Relaxed structures: La6RhCo2

In La6RhCo2, one La atom in 18 was replaced by Y or Zr. All runs used one cell of 27 atoms, in which the atoms and the lattice relaxed.

La6RhCo2 (P-31m), relaxed in HSE06:
{"group": "P-31m", "cell": {"a": 7.115, "c": 6.765}, "sites": [["Co", "2c", "1/3", "2/3", 0], ["La", "6k", 0, 0.343, 0.2172], ["Rh", "1a", 0, 0, 0]]}

La6RhCo2 (P-31m), relaxed in HSEsol:
{"group": "P-31m", "cell": {"a": 7.026, "c": 6.598}, "sites": [["Co", "2c", "1/3", "2/3", 0], ["La", "6k", 0, 0.3435, 0.2211], ["Rh", "1a", 0, 0, 0]]}

Y substituting for La in La6RhCo2 (P-31m), 1 in 18, relaxed in r2SCAN:
27
Lattice="-7.0802 0 -6.6514 3.5462 6.1578 -6.6581 3.5462 -6.1578 -6.6581" pbc="T T T"
La -2.298 -4.042 -14.791
La 1.26 -2.06 -14.794
La -2.419 0 -14.75
La 4.644 0 -14.8
La 1.26 2.06 -14.794
La -2.298 4.042 -14.791
Co -3.531 -2.061 -13.297
Co 3.548 -2.041 -13.3
Rh 0.016 0 -13.273
Co 3.548 2.041 -13.3
Co -3.531 2.061 -13.297
La -1.196 -2.164 -11.84
La 2.447 0 -11.803
La -1.196 2.164 -11.84
La 1.212 -2.132 -8.105
La -2.436 0 -8.132
La 1.212 2.132 -8.105
Co -3.54 -2.059 -6.686
Rh -7.063 0 -6.68
Rh -0.007 0 -6.651
Co -3.54 2.059 -6.686
La 2.352 -4.067 -5.188
La -1.277 -2.086 -5.189
Y -4.676 0 -5.241
La 2.436 0 -5.177
La -1.277 2.086 -5.189
La 2.352 4.067 -5.188

Y substituting for La in La6RhCo2 (P-31m), 1 in 18, relaxed in PBEsol:
27
Lattice="-6.9533 0 -6.3892 3.4778 6.029 -6.3904 3.4778 -6.029 -6.3904" pbc="T T T"
La -2.272 -3.961 -14.258
La 1.215 -2.04 -14.269
La 4.55 0 -14.265
La 1.215 2.04 -14.269
La -2.272 3.961 -14.258
La -2.385 0 -14.244
Co -3.474 -2.013 -12.768
Co 3.477 -2.003 -12.771
Rh 0.002 0 -12.762
Co -3.474 2.013 -12.768
Co 3.477 2.003 -12.771
La -1.184 -2.101 -11.299
La 2.387 0 -11.279
La -1.184 2.101 -11.299
La 1.192 -2.077 -7.855
La -2.391 0 -7.862
La 1.192 2.077 -7.855
Co -3.47 -2.025 -6.418
Rh -0.002 0 -6.38
Co -3.47 2.025 -6.418
Y -4.583 0 -4.976
La 2.297 -3.975 -4.909
La -1.23 -2.055 -4.909
La 2.391 0 -4.901
La -1.23 2.055 -4.909
La 2.297 3.975 -4.909
Rh 0.006 0 -0.016

Y substituting for La in La6RhCo2 (P-31m), 1 in 18, relaxed in HSE06:
27
Lattice="-7.0884 0 -6.7349 3.5458 6.15 -6.7367 3.5458 -6.15 -6.7367" pbc="T T T"
La 4.648 0 -14.951
La -2.314 -4.04 -14.946
La 1.243 -2.069 -14.948
La -2.426 0 -14.92
La 1.243 2.069 -14.948
La -2.314 4.04 -14.946
Co -3.539 -2.058 -13.463
Co 3.545 -2.044 -13.465
Co 3.545 2.044 -13.465
Co -3.539 2.058 -13.463
Rh 0.005 0 -13.445
La -1.203 -2.155 -12
La 2.439 0 -11.982
La -1.203 2.155 -12
La 1.208 -2.123 -8.189
La -2.438 0 -8.206
La 1.208 2.123 -8.189
Co -3.547 -2.049 -6.753
Co -3.547 2.049 -6.753
Rh -7.071 0 -6.749
Rh -0.008 0 -6.73
La 2.352 -4.058 -5.269
La -1.268 -2.084 -5.267
Y -4.673 0 -5.339
La 2.435 0 -5.256
La -1.268 2.084 -5.267
La 2.352 4.058 -5.269

Zr substituting for La in La6RhCo2 (P-31m), 1 in 18, relaxed in r2SCAN:
27
Lattice="-7.0558 0 -6.5919 3.5467 6.1322 -6.6126 3.5467 -6.1322 -6.6126" pbc="T T T"
La -2.302 -4.02 -14.705
La 1.305 -1.991 -14.712
La 4.631 0 -14.739
La 1.305 1.991 -14.712
La -2.302 4.02 -14.705
La -2.391 0 -14.601
Co 3.544 -2.023 -13.219
Co 3.544 2.023 -13.219
Co -3.511 -2.063 -13.145
Rh 0.03 0 -13.138
Co -3.511 2.063 -13.145
La -1.167 -2.233 -11.731
La 2.462 0 -11.68
La -1.167 2.233 -11.731
La -2.394 0 -8.112
La 1.217 -2.133 -8.025
La 1.217 2.133 -8.025
Co -3.563 -1.96 -6.635
Rh -6.996 0 -6.594
Rh 0.011 0 -6.573
Co -3.563 1.96 -6.635
Zr -4.615 0 -5.443
La 2.371 -4.067 -5.114
La -1.299 -2.049 -5.127
La 2.452 0 -5.1
La -1.299 2.049 -5.127
La 2.371 4.067 -5.114

Zr substituting for La in La6RhCo2 (P-31m), 1 in 18, relaxed in PBEsol:
27
Lattice="-6.913 0 -6.3479 3.4755 5.9878 -6.3685 3.4755 -5.9878 -6.3685" pbc="T T T"
La -2.252 -3.939 -14.214
La 1.26 -1.964 -14.236
La -2.349 0 -14.163
La 4.528 0 -14.245
La 1.26 1.964 -14.236
La -2.252 3.939 -14.214
Co -3.438 -2.008 -12.686
Co 3.471 -1.981 -12.73
Rh 0.019 0 -12.672
Co -3.438 2.008 -12.686
Co 3.471 1.981 -12.73
La -1.154 -2.155 -11.227
La 2.402 0 -11.199
La -1.154 2.155 -11.227
La -2.343 0 -7.854
La 1.198 -2.071 -7.82
La 1.198 2.071 -7.82
Co -3.479 -1.927 -6.368
Co -3.479 1.927 -6.368
Rh -6.864 0 -6.329
Rh 0.027 0 -6.335
Zr -4.515 0 -5.137
La 2.314 -3.956 -4.861
La -1.244 -2.011 -4.863
La 2.413 0 -4.856
La -1.244 2.011 -4.863
La 2.314 3.956 -4.861

Zr substituting for La in La6RhCo2 (P-31m), 1 in 18, relaxed in HSE06:
27
Lattice="-7.0712 0 -6.6965 3.5465 6.126 -6.7091 3.5465 -6.126 -6.7091" pbc="T T T"
La -2.328 -4.026 -14.9
La 1.28 -2.011 -14.891
La 4.629 0 -14.9
La 1.28 2.011 -14.891
La -2.328 4.026 -14.9
La -2.396 0 -14.821
Co -3.522 -2.059 -13.367
Co 3.543 -2.033 -13.399
Co 3.543 2.033 -13.399
Co -3.522 2.059 -13.367
Rh 0.012 0 -13.344
La -1.188 -2.221 -11.931
La 2.444 0 -11.889
La -1.188 2.221 -11.931
La -2.401 0 -8.217
La 1.21 -2.127 -8.133
La 1.21 2.127 -8.133
Co -3.572 -1.954 -6.728
Rh -7.008 0 -6.673
Rh 0.007 0 -6.683
Co -3.572 1.954 -6.728
Zr -4.607 0 -5.581
La 2.37 -4.053 -5.211
La -1.289 -2.041 -5.221
La 2.449 0 -5.214
La -1.289 2.041 -5.221
La 2.37 4.053 -5.211

Zr substituting for La in La6RhCo2 (P-31m), 1 in 18, relaxed in HSEsol:
27
Lattice="-6.9772 0 -6.5368 3.5024 6.0489 -6.5523 3.5024 -6.0489 -6.5523" pbc="T T T"
La -2.292 -3.971 -14.577
La 1.28 -1.971 -14.57
La 4.566 0 -14.576
La 1.28 1.971 -14.57
La -2.292 3.971 -14.577
La -2.361 0 -14.489
Co 3.499 -2.004 -13.079
Co 3.499 2.004 -13.079
Co -3.473 -2.035 -13.05
Rh 0.018 0 -13.017
Co -3.473 2.035 -13.05
La -1.165 -2.205 -11.629
La 2.419 0 -11.571
La -1.165 2.205 -11.629
La -2.365 0 -8.051
La 1.195 -2.105 -7.962
La 1.195 2.105 -7.962
Co -3.52 -1.935 -6.582
Co -3.52 1.935 -6.582
Rh -6.921 0 -6.523
Rh 0.009 0 -6.524
Zr -4.548 0 -5.415
La 2.339 -4.002 -5.064
La -1.281 -2.016 -5.076
La 2.424 0 -5.068
La -1.281 2.016 -5.076
La 2.339 4.002 -5.064
